Relaxed structures: Hf3Zr

In Hf3Zr, every Zr atom was replaced by Nb or Ta. Each began in the structure of Hf3Zr, and the atoms and the lattice relaxed within its symmetry.

Hf3Ta (Pmm2), relaxed in PBEsol:
{"group": "Pmm2", "cell": {"a": 2.991, "b": 4.992, "c": 5.491}, "sites": [["Hf", "1a", 0, 0, 0.8506], ["Hf", "1b", 0, 0.5, 0.1468], ["Hf", "1c", 0.5, 0, 0.3623], ["Ta", "1d", 0.5, 0.5, 0.6403]]}

Hf3Nb (Pmm2), held on the lattice of Hf3Zr, relaxed in PBEsol:
{"group": "Pmm2", "cell": {"a": 3.171, "b": 5.024, "c": 5.48}, "sites": [["Hf", "1a", 0, 0, 0.8307], ["Hf", "1b", 0, 0.5, 0.1706], ["Hf", "1c", 0.5, 0, 0.3427], ["Nb", "1d", 0.5, 0.5, 0.6561]]}
